LaFeCu4Sn (Pnma)

The starting structure is that of CeCu5Sn (Pnma), with the Cu on one of its sites replaced by Fe, and Ce replaced by La.

VASP relaxed the atoms and the lattice in PBE, with PBE PAW potentials (Fe_pv, Cu, Sn_d, La), a 520 eV cutoff, Gaussian smearing of 0.1 eV and 3×5×3 k-points along the computed cell's own vectors. The spins are collinear and spin–orbit coupling is left out, so no moment has an orbital part. An atom's moment is the part within a sphere round it, so the atoms' moments needn't add up to the cell's. In a test, such moments on V to Ni lay typically 0.2 to 0.4 μB from measured ordered moments. In a test, a search of spin orders like the one below ended with antiparallel spins for three in four known antiferromagnets, and with parallel ones for seven in eight ferromagnets.

Computing times, on virtual CPUs of a shared Intel Xeon server
Method | k-points | Work | Runs | Total CPU time
PBE (VASP) | 3×5×3 | 1 cell of 28 atoms, relaxed | 6 | 8.8 h
A total includes any relaxation, mostly from another method's geometry, and further runs for band edges, spin states, other properties or references, whose cells and meshes can differ.

The PBE formation energy is against the pure elements, each relaxed by the same method, and has no fitted corrections. In a test on known compounds, such values lay typically 0.05 eV per atom from measured enthalpies, and over 0.18 in one case of ten. It doesn't show whether the crystal is stable against other compounds.

The crystal is orthorhombic (Pnma). Its 28-atom cell in POSCAR format:
LaFeCu4Sn
1.0
8.3334 0 0
0 5.2526 0
0 0 10.6741
Fe Cu Sn La
4 16 4 4
Direct
0.3325 0.75 0.7539
0.6675 0.25 0.2461
0.8325 0.75 0.7461
0.1675 0.25 0.2539
0.0725 0.5016 0.8127
0.0725 0.9984 0.8127
0.9275 0.0016 0.1873
0.9193 0.25 0.3919
0.5725 0.5016 0.6873
0.5865 0.25 0.478
0.4275 0.0016 0.3127
0.5807 0.75 0.8919
0.4135 0.75 0.522
0.0865 0.25 0.022
0.9275 0.4984 0.1873
0.9135 0.75 0.978
0.0807 0.75 0.6081
0.5725 0.9984 0.6873
0.4193 0.25 0.1081
0.4275 0.4984 0.3127
0.3549 0.25 0.8562
0.8549 0.25 0.6438
0.6451 0.75 0.1438
0.1451 0.75 0.3562
0.7599 0.75 0.4465
0.2401 0.25 0.5535
0.2599 0.75 0.0535
0.7401 0.25 0.9465

Spin moments in μB, in the same order of atoms:
PBE: 2.61 −2.61 2.61 −2.61 0.04 0.04 −0.04 −0.03 0.04 −0.02 −0.04 0.03 0.02 −0.02 −0.04 0.02 0.03 0.04 −0.03 −0.04 −0.02 −0.02 0.02 0.02 0.00 0.00 0.00 0.00

Net spin moment of the 28-atom cell: PBE gives 0.00 μB
Formation energy: PBE gives −0.151 eV/atom
Volume: PBE gives 16.69 Å³ per atom

In PBE the state given has antiparallel spins that cancel, and no gap or one of under 0.1 eV. Its spins started with sizes of 3 μB on Fe. The crystal was first relaxed from a start with parallel spins, and two other patterns of signs were then tried at that geometry. The lower lay 21 meV per atom of Fe below the first state, so it was relaxed in its turn and is the one given. The first had parallel spins, with a net moment of 10.57 μB for this cell. An order that wasn't tried may lie lower. The relaxation kept the symmetry of the atoms and their starting spins. Any distortions of under 0.02 Å were then averaged out.